Relaxed structures: SnSi5Ge6

A uniaxial stress strained SnSi5Ge6 along [010]. Positive strain is tensile. Indices refer to the conventional cell of the ordered crystal (Pmm2). On the cubic axes of the simpler crystal in which Si and Sn aren't told apart, [010] is of the type <110>. The atoms and the rest of the lattice relaxed, so that the only stress is the imposed one.

SnSi5Ge6 (Pmm2), -1.5% uniaxial strain along [010], relaxed in PBEsol (GPAW):
{"group": "Pmm2", "cell": {"a": 3.992, "b": 11.818, "c": 5.664}, "sites": [["Ge", "1a", 0, 0, 0.2123], ["Ge", "1d", 0.5, 0.5, 0.7567], ["Ge", "2g", 0, 0.3362, 0.2576], ["Ge", "2h", 0.5, 0.1804, 0.7597], ["Si", "1b", 0, 0.5, 0.0016], ["Si", "2g", 0, 0.1744, 0.9981], ["Si", "2h", 0.5, 0.339, 0.5003], ["Sn", "1c", 0.5, 0, 0.498]]}

SnSi5Ge6 (Pmm2), -0.75% uniaxial strain along [010], relaxed in PBEsol (GPAW):
{"group": "Pmm2", "cell": {"a": 3.99, "b": 11.908, "c": 5.648}, "sites": [["Ge", "1a", 0, 0, 0.2118], ["Ge", "1d", 0.5, 0.5, 0.7562], ["Ge", "2g", 0, 0.3362, 0.257], ["Ge", "2h", 0.5, 0.1804, 0.7591], ["Si", "1b", 0, 0.5, 0.0021], ["Si", "2g", 0, 0.1743, 0.9986], ["Si", "2h", 0.5, 0.3391, 0.5008], ["Sn", "1c", 0.5, 0, 0.4988]]}

SnSi5Ge6 (Pmm2), +0.75% uniaxial strain along [010], relaxed in PBEsol (GPAW):
{"group": "Pmm2", "cell": {"a": 3.988, "b": 12.088, "c": 5.615}, "sites": [["Ge", "1a", 0, 0, 0.2107], ["Ge", "1d", 0.5, 0.5, 0.7553], ["Ge", "2g", 0, 0.3362, 0.2559], ["Ge", "2h", 0.5, 0.1804, 0.758], ["Si", "1b", 0, 0.5, 0.0029], ["Si", "2g", 0, 0.174, 0.9996], ["Si", "2h", 0.5, 0.3392, 0.5018], ["Sn", "1c", 0.5, 0, 0.5003]]}

SnSi5Ge6 (Pmm2), +1.5% uniaxial strain along [010], relaxed in PBEsol (GPAW):
{"group": "Pmm2", "cell": {"a": 3.987, "b": 12.178, "c": 5.597}, "sites": [["Ge", "1a", 0, 0, 0.2101], ["Ge", "1d", 0.5, 0.5, 0.7548], ["Ge", "2g", 0, 0.3363, 0.2554], ["Ge", "2h", 0.5, 0.1805, 0.7575], ["Si", "1b", 0, 0.5, 0.0034], ["Si", "2g", 0, 0.174, 0.0001], ["Si", "2h", 0.5, 0.3392, 0.5023], ["Sn", "1c", 0.5, 0, 0.5011]]}

SnSi5Ge6 (Pmm2), +1.5% uniaxial strain along [010], other dimensions held, relaxed in PBEsol (GPAW):
{"group": "Pmm2", "cell": {"a": 3.988, "b": 12.178, "c": 5.632}, "sites": [["Ge", "1a", 0, 0, 0.2104], ["Ge", "1d", 0.5, 0.5, 0.7548], ["Ge", "2g", 0, 0.3362, 0.2554], ["Ge", "2h", 0.5, 0.1804, 0.7575], ["Si", "1b", 0, 0.5, 0.0033], ["Si", "2g", 0, 0.174, 0], ["Si", "2h", 0.5, 0.3391, 0.5024], ["Sn", "1c", 0.5, 0, 0.5008]]}
